Relaxed structures: ScSbSe

A uniaxial stress strained ScSbSe along [001]. Positive strain is tensile. Indices refer to the conventional cell of the ordered crystal (P4/nmm). The atoms and the rest of the lattice relaxed, so that the only stress is the imposed one.

ScSbSe (P4/nmm), relaxed in r2SCAN (our DFT code):
{"group": "P4/nmm", "origin": 2, "cell": {"a": 3.852, "c": 9.849}, "sites": [["Sb", "2c", 0.25, 0.25, 0.5592], ["Sc", "2c", 0.25, 0.25, 0.8681], ["Se", "2c", 0.25, 0.25, 0.1443]]}

ScSbSe (P4/nmm), relaxed in PBEsol (our DFT code):
{"group": "P4/nmm", "origin": 2, "cell": {"a": 3.785, "c": 9.694}, "sites": [["Sb", "2c", 0.25, 0.25, 0.5639], ["Sc", "2c", 0.25, 0.25, 0.8748], ["Se", "2c", 0.25, 0.25, 0.1526]]}

ScSbSe (P4/nmm), relaxed in r2SCAN+SOC (our DFT code):
{"group": "P4/nmm", "origin": 2, "cell": {"a": 3.853, "c": 9.844}, "sites": [["Sb", "2c", 0.25, 0.25, 0.5591], ["Sc", "2c", 0.25, 0.25, 0.868], ["Se", "2c", 0.25, 0.25, 0.1444]]}

ScSbSe (P4/nmm), relaxed in HSE06 (our DFT code):
{"group": "P4/nmm", "origin": 2, "cell": {"a": 3.84, "c": 9.742}, "sites": [["Sb", "2c", 0.25, 0.25, 0.5585], ["Sc", "2c", 0.25, 0.25, 0.8683], ["Se", "2c", 0.25, 0.25, 0.1469]]}

ScSbSe (P4/nmm), relaxed in HISS+SOC (our DFT code):
{"group": "P4/nmm", "origin": 2, "cell": {"a": 3.857, "c": 9.699}, "sites": [["Sb", "2c", 0.25, 0.25, 0.5543], ["Sc", "2c", 0.25, 0.25, 0.8631], ["Se", "2c", 0.25, 0.25, 0.1432]]}

ScSbSe (P4/nmm), relaxed in LDA (CP2K):
{"group": "P4/nmm", "origin": 2, "cell": {"a": 3.762, "c": 9.635}, "sites": [["Sb", "2c", 0.25, 0.25, 0.5642], ["Sc", "2c", 0.25, 0.25, 0.8738], ["Se", "2c", 0.25, 0.25, 0.1507]]}

ScSbSe (P4/nmm), +1.5% uniaxial strain along [001], relaxed in r2SCAN (our DFT code):
{"group": "P4/nmm", "origin": 2, "cell": {"a": 3.845, "c": 9.997}, "sites": [["Sb", "2c", 0.25, 0.25, 0.5597], ["Sc", "2c", 0.25, 0.25, 0.8684], ["Se", "2c", 0.25, 0.25, 0.1423]]}

ScSbSe (P4/nmm), +1.5% uniaxial strain along [001], relaxed in PBEsol (our DFT code):
{"group": "P4/nmm", "origin": 2, "cell": {"a": 3.78, "c": 9.839}, "sites": [["Sb", "2c", 0.25, 0.25, 0.5642], ["Sc", "2c", 0.25, 0.25, 0.875], ["Se", "2c", 0.25, 0.25, 0.1504]]}

ScSbSe (P4/nmm), +1.5% uniaxial strain along [001], relaxed in r2SCAN+SOC (our DFT code):
{"group": "P4/nmm", "origin": 2, "cell": {"a": 3.846, "c": 9.992}, "sites": [["Sb", "2c", 0.25, 0.25, 0.5597], ["Sc", "2c", 0.25, 0.25, 0.8682], ["Se", "2c", 0.25, 0.25, 0.1423]]}

ScSbSe (P4/nmm), +1.5% uniaxial strain along [001], relaxed in HSE06 (our DFT code):
{"group": "P4/nmm", "origin": 2, "cell": {"a": 3.832, "c": 9.89}, "sites": [["Sb", "2c", 0.25, 0.25, 0.5592], ["Sc", "2c", 0.25, 0.25, 0.8683], ["Se", "2c", 0.25, 0.25, 0.1447]]}

ScSbSe (P4/nmm), +1.5% uniaxial strain along [001], relaxed in HISS+SOC (our DFT code):
{"group": "P4/nmm", "origin": 2, "cell": {"a": 3.846, "c": 9.843}, "sites": [["Sb", "2c", 0.25, 0.25, 0.5555], ["Sc", "2c", 0.25, 0.25, 0.8632], ["Se", "2c", 0.25, 0.25, 0.1413]]}

ScSbSe (P4/nmm), +1.5% uniaxial strain along [001], relaxed in LDA (CP2K):
{"group": "P4/nmm", "origin": 2, "cell": {"a": 3.757, "c": 9.78}, "sites": [["Sb", "2c", 0.25, 0.25, 0.5645], ["Sc", "2c", 0.25, 0.25, 0.8739], ["Se", "2c", 0.25, 0.25, 0.1485]]}

ScSbSe (P4/nmm), +3% uniaxial strain along [001], relaxed in r2SCAN (our DFT code):
{"group": "P4/nmm", "origin": 2, "cell": {"a": 3.839, "c": 10.145}, "sites": [["Sb", "2c", 0.25, 0.25, 0.5601], ["Sc", "2c", 0.25, 0.25, 0.8687], ["Se", "2c", 0.25, 0.25, 0.1403]]}

ScSbSe (P4/nmm), +3% uniaxial strain along [001], relaxed in PBEsol (our DFT code):
{"group": "P4/nmm", "origin": 2, "cell": {"a": 3.776, "c": 9.984}, "sites": [["Sb", "2c", 0.25, 0.25, 0.5643], ["Sc", "2c", 0.25, 0.25, 0.8755], ["Se", "2c", 0.25, 0.25, 0.1483]]}

ScSbSe (P4/nmm), +3% uniaxial strain along [001], relaxed in r2SCAN+SOC (our DFT code):
{"group": "P4/nmm", "origin": 2, "cell": {"a": 3.84, "c": 10.139}, "sites": [["Sb", "2c", 0.25, 0.25, 0.56], ["Sc", "2c", 0.25, 0.25, 0.8686], ["Se", "2c", 0.25, 0.25, 0.1404]]}

ScSbSe (P4/nmm), +3% uniaxial strain along [001], relaxed in HSE06 (our DFT code):
{"group": "P4/nmm", "origin": 2, "cell": {"a": 3.825, "c": 10.036}, "sites": [["Sb", "2c", 0.25, 0.25, 0.5599], ["Sc", "2c", 0.25, 0.25, 0.8689], ["Se", "2c", 0.25, 0.25, 0.1428]]}

ScSbSe (P4/nmm), +3% uniaxial strain along [001], relaxed in HISS+SOC (our DFT code):
{"group": "P4/nmm", "origin": 2, "cell": {"a": 3.837, "c": 9.988}, "sites": [["Sb", "2c", 0.25, 0.25, 0.5564], ["Sc", "2c", 0.25, 0.25, 0.8637], ["Se", "2c", 0.25, 0.25, 0.1395]]}

ScSbSe (P4/nmm), +3% uniaxial strain along [001], relaxed in LDA (CP2K):
{"group": "P4/nmm", "origin": 2, "cell": {"a": 3.752, "c": 9.924}, "sites": [["Sb", "2c", 0.25, 0.25, 0.5647], ["Sc", "2c", 0.25, 0.25, 0.8743], ["Se", "2c", 0.25, 0.25, 0.1464]]}

ScSbSe (P4/nmm), +4.5% uniaxial strain along [001], relaxed in r2SCAN (our DFT code):
{"group": "P4/nmm", "origin": 2, "cell": {"a": 3.834, "c": 10.293}, "sites": [["Sb", "2c", 0.25, 0.25, 0.5603], ["Sc", "2c", 0.25, 0.25, 0.8692], ["Se", "2c", 0.25, 0.25, 0.1384]]}

ScSbSe (P4/nmm), +4.5% uniaxial strain along [001], relaxed in PBEsol (our DFT code):
{"group": "P4/nmm", "origin": 2, "cell": {"a": 3.772, "c": 10.13}, "sites": [["Sb", "2c", 0.25, 0.25, 0.5642], ["Sc", "2c", 0.25, 0.25, 0.8761], ["Se", "2c", 0.25, 0.25, 0.1464]]}

ScSbSe (P4/nmm), +4.5% uniaxial strain along [001], relaxed in r2SCAN+SOC (our DFT code):
{"group": "P4/nmm", "origin": 2, "cell": {"a": 3.835, "c": 10.287}, "sites": [["Sb", "2c", 0.25, 0.25, 0.5603], ["Sc", "2c", 0.25, 0.25, 0.8692], ["Se", "2c", 0.25, 0.25, 0.1385]]}

ScSbSe (P4/nmm), +4.5% uniaxial strain along [001], relaxed in HSE06 (our DFT code):
{"group": "P4/nmm", "origin": 2, "cell": {"a": 3.818, "c": 10.182}, "sites": [["Sb", "2c", 0.25, 0.25, 0.5603], ["Sc", "2c", 0.25, 0.25, 0.8699], ["Se", "2c", 0.25, 0.25, 0.1412]]}

ScSbSe (P4/nmm), +4.5% uniaxial strain along [001], relaxed in HISS+SOC (our DFT code):
{"group": "P4/nmm", "origin": 2, "cell": {"a": 3.829, "c": 10.134}, "sites": [["Sb", "2c", 0.25, 0.25, 0.5572], ["Sc", "2c", 0.25, 0.25, 0.8642], ["Se", "2c", 0.25, 0.25, 0.1377]]}

ScSbSe (P4/nmm), +4.5% uniaxial strain along [001], relaxed in LDA (CP2K):
{"group": "P4/nmm", "origin": 2, "cell": {"a": 3.748, "c": 10.069}, "sites": [["Sb", "2c", 0.25, 0.25, 0.5648], ["Sc", "2c", 0.25, 0.25, 0.875], ["Se", "2c", 0.25, 0.25, 0.1444]]}

ScSbSe (P4/nmm), +4.5% uniaxial strain along [001], other dimensions held, relaxed in r2SCAN (our DFT code):
{"group": "P4/nmm", "origin": 2, "cell": {"a": 3.852, "c": 10.293}, "sites": [["Sb", "2c", 0.25, 0.25, 0.5597], ["Sc", "2c", 0.25, 0.25, 0.8686], ["Se", "2c", 0.25, 0.25, 0.1378]]}

ScSbSe (P4/nmm), +4.5% uniaxial strain along [001], other dimensions held, relaxed in PBEsol (our DFT code):
{"group": "P4/nmm", "origin": 2, "cell": {"a": 3.785, "c": 10.13}, "sites": [["Sb", "2c", 0.25, 0.25, 0.5638], ["Sc", "2c", 0.25, 0.25, 0.8755], ["Se", "2c", 0.25, 0.25, 0.1457]]}

ScSbSe (P4/nmm), +4.5% uniaxial strain along [001], other dimensions held, relaxed in r2SCAN+SOC (our DFT code):
{"group": "P4/nmm", "origin": 2, "cell": {"a": 3.853, "c": 10.287}, "sites": [["Sb", "2c", 0.25, 0.25, 0.5597], ["Sc", "2c", 0.25, 0.25, 0.8685], ["Se", "2c", 0.25, 0.25, 0.1379]]}

ScSbSe (P4/nmm), +4.5% uniaxial strain along [001], other dimensions held, relaxed in HSE06 (our DFT code):
{"group": "P4/nmm", "origin": 2, "cell": {"a": 3.84, "c": 10.182}, "sites": [["Sb", "2c", 0.25, 0.25, 0.5594], ["Sc", "2c", 0.25, 0.25, 0.8687], ["Se", "2c", 0.25, 0.25, 0.1401]]}

ScSbSe (P4/nmm), +4.5% uniaxial strain along [001], other dimensions held, relaxed in HISS+SOC (our DFT code):
{"group": "P4/nmm", "origin": 2, "cell": {"a": 3.858, "c": 10.134}, "sites": [["Sb", "2c", 0.25, 0.25, 0.5556], ["Sc", "2c", 0.25, 0.25, 0.8625], ["Se", "2c", 0.25, 0.25, 0.1364]]}

ScSbSe (P4/nmm), +4.5% uniaxial strain along [001], other dimensions held, relaxed in LDA (CP2K):
{"group": "P4/nmm", "origin": 2, "cell": {"a": 3.762, "c": 10.069}, "sites": [["Sb", "2c", 0.25, 0.25, 0.5643], ["Sc", "2c", 0.25, 0.25, 0.8745], ["Se", "2c", 0.25, 0.25, 0.1438]]}
